Relaxed structures: InGaSSe

Biaxial strain was applied to a sheet of InGaSSe in its plane. Positive strain is tensile. Only the atoms relaxed in the strained cells.

A sheet of InGaSSe, relaxed in r2SCAN (VASP):
4
Lattice="3.8024 0 0 -1.9012 3.293 0 0 0 18.037" pbc="T T F"
Se 0 2.195 6.524
In 1.901 1.098 7.913
Ga 1.901 1.098 10.535
S 0 2.195 11.519

A sheet of InGaSSe, relaxed in MS2 (VASP):
4
Lattice="3.7807 0 0 -1.8904 3.2742 0 0 0 18.037" pbc="T T F"
Se 0 2.183 6.515
In 1.89 1.091 7.917
Ga 1.89 1.091 10.533
S 0 2.183 11.525

A sheet of InGaSSe, relaxed in LDA (SIESTA):
4
Lattice="3.7589 0 0 -1.8795 3.2553 0 0 0 18.037" pbc="T T F"
Se 0 2.17 6.514
In 1.879 1.085 7.931
Ga 1.879 1.085 10.515
S 0 2.17 11.53

A sheet of InGaSSe, -1% biaxial strain in its plane, relaxed in r2SCAN (VASP):
4
Lattice="3.7646 0 0 -1.8823 3.2602 0 0 0 18.037" pbc="T T F"
Se 0 2.173 6.504
In 1.882 1.087 7.914
Ga 1.882 1.087 10.535
S 0 2.173 11.536

A sheet of InGaSSe, -1% biaxial strain in its plane, relaxed in PBE (GPAW):
4
Lattice="3.8078 0 0 -1.9039 3.2976 0 0 0 18.037" pbc="T T F"
Se 0 2.198 6.482
In 1.904 1.099 7.9
Ga 1.904 1.099 10.542
S 0 2.198 11.566

A sheet of InGaSSe, -1% biaxial strain in its plane, relaxed in PBEsol (Quantum ESPRESSO):
4
Lattice="3.733 0 0 -1.8665 3.2329 0 0 0 18.037" pbc="T T F"
Se 0 2.155 6.492
In 1.866 1.078 7.921
Ga 1.866 1.078 10.53
S 0 2.155 11.547

A sheet of InGaSSe, -1% biaxial strain in its plane, relaxed in MS2 (VASP):
4
Lattice="3.7416 0 0 -1.8708 3.2403 0 0 0 18.037" pbc="T T F"
Se 0 2.16 6.498
In 1.871 1.08 7.921
Ga 1.871 1.08 10.528
S 0 2.16 11.543

A sheet of InGaSSe, -1% biaxial strain in its plane, relaxed in LDA (SIESTA):
4
Lattice="3.7214 0 0 -1.8607 3.2228 0 0 0 18.037" pbc="T T F"
Se 0 2.149 6.494
In 1.861 1.074 7.933
Ga 1.861 1.074 10.516
S 0 2.149 11.547

A sheet of InGaSSe, -0.5% biaxial strain in its plane, relaxed in r2SCAN (VASP):
4
Lattice="3.7836 0 0 -1.8918 3.2767 0 0 0 18.037" pbc="T T F"
Se 0 2.184 6.514
In 1.892 1.092 7.914
Ga 1.892 1.092 10.535
S 0 2.184 11.527

A sheet of InGaSSe, -0.5% biaxial strain in its plane, relaxed in PBE (GPAW):
4
Lattice="3.827 0 0 -1.9135 3.3143 0 0 0 18.037" pbc="T T F"
Se 0 2.21 6.492
In 1.914 1.105 7.899
Ga 1.914 1.105 10.542
S 0 2.21 11.557

A sheet of InGaSSe, -0.5% biaxial strain in its plane, relaxed in PBEsol (Quantum ESPRESSO):
4
Lattice="3.7518 0 0 -1.8759 3.2492 0 0 0 18.037" pbc="T T F"
Se 0 2.166 6.502
In 1.876 1.083 7.921
Ga 1.876 1.083 10.529
S 0 2.166 11.538

A sheet of InGaSSe, -0.5% biaxial strain in its plane, relaxed in MS2 (VASP):
4
Lattice="3.7605 0 0 -1.8802 3.2567 0 0 0 18.037" pbc="T T F"
Se 0 2.171 6.506
In 1.88 1.086 7.919
Ga 1.88 1.086 10.532
S 0 2.171 11.534

A sheet of InGaSSe, -0.5% biaxial strain in its plane, relaxed in LDA (SIESTA):
4
Lattice="3.7402 0 0 -1.8701 3.2391 0 0 0 18.037" pbc="T T F"
Se 0 2.159 6.504
In 1.87 1.08 7.932
Ga 1.87 1.08 10.516
S 0 2.159 11.539

A sheet of InGaSSe, +0.5% biaxial strain in its plane, relaxed in r2SCAN (VASP):
4
Lattice="3.8216 0 0 -1.9108 3.3096 0 0 0 18.037" pbc="T T F"
Se 0 2.206 6.533
In 1.911 1.103 7.912
Ga 1.911 1.103 10.535
S 0 2.206 11.51

A sheet of InGaSSe, +0.5% biaxial strain in its plane, relaxed in PBE (GPAW):
4
Lattice="3.8655 0 0 -1.9327 3.3476 0 0 0 18.037" pbc="T T F"
Se 0 2.232 6.512
In 1.933 1.116 7.898
Ga 1.933 1.116 10.542
S 0 2.232 11.539

A sheet of InGaSSe, +0.5% biaxial strain in its plane, relaxed in PBEsol (Quantum ESPRESSO):
4
Lattice="3.7896 0 0 -1.8948 3.2818 0 0 0 18.037" pbc="T T F"
Se 0 2.188 6.522
In 1.895 1.094 7.919
Ga 1.895 1.094 10.529
S 0 2.188 11.52

A sheet of InGaSSe, +0.5% biaxial strain in its plane, relaxed in MS2 (VASP):
4
Lattice="3.7983 0 0 -1.8991 3.2894 0 0 0 18.037" pbc="T T F"
Se 0 2.193 6.523
In 1.899 1.096 7.916
Ga 1.899 1.096 10.533
S 0 2.193 11.518

A sheet of InGaSSe, +0.5% biaxial strain in its plane, relaxed in LDA (SIESTA):
4
Lattice="3.7778 0 0 -1.8889 3.2716 0 0 0 18.037" pbc="T T F"
Se 0 2.181 6.523
In 1.889 1.091 7.93
Ga 1.889 1.091 10.515
S 0 2.181 11.522

A sheet of InGaSSe, +1% biaxial strain in its plane, relaxed in r2SCAN (VASP):
4
Lattice="3.8406 0 0 -1.9203 3.3261 0 0 0 18.037" pbc="T T F"
Se 0 2.217 6.543
In 1.92 1.109 7.911
Ga 1.92 1.109 10.535
S 0 2.217 11.501

A sheet of InGaSSe, +1% biaxial strain in its plane, relaxed in PBE (GPAW):
4
Lattice="3.8847 0 0 -1.9424 3.3642 0 0 0 18.037" pbc="T T F"
Se 0 2.243 6.522
In 1.942 1.121 7.897
Ga 1.942 1.121 10.542
S 0 2.243 11.529

A sheet of InGaSSe, +1% biaxial strain in its plane, relaxed in PBEsol (Quantum ESPRESSO):
4
Lattice="3.8084 0 0 -1.9042 3.2982 0 0 0 18.037" pbc="T T F"
Se 0 2.199 6.532
In 1.904 1.099 7.918
Ga 1.904 1.099 10.529
S 0 2.199 11.511

A sheet of InGaSSe, +1% biaxial strain in its plane, relaxed in MS2 (VASP):
4
Lattice="3.8172 0 0 -1.9086 3.3058 0 0 0 18.037" pbc="T T F"
Se 0 2.204 6.533
In 1.909 1.102 7.915
Ga 1.909 1.102 10.533
S 0 2.204 11.509

A sheet of InGaSSe, +1% biaxial strain in its plane, relaxed in LDA (SIESTA):
4
Lattice="3.7966 0 0 -1.8983 3.2879 0 0 0 18.037" pbc="T T F"
Se 0 2.192 6.533
In 1.898 1.096 7.929
Ga 1.898 1.096 10.515
S 0 2.192 11.513
